Relaxed structures: AgGaSi

In AgGaSi, every Ag atom was replaced by Cu or Au. Each began in the structure of AgGaSi, and the atoms and the lattice relaxed within its symmetry.

CuGaSi (F-43m), held on the lattice of AgGaSi, relaxed in PBE (GPAW):
{"group": "F-43m", "cell": {"a": 6.125}, "sites": [["Cu", "4d", 0.25, 0.25, 0.75], ["Ga", "4c", 0.25, 0.25, 0.25], ["Si", "4a", 0, 0, 0]]}
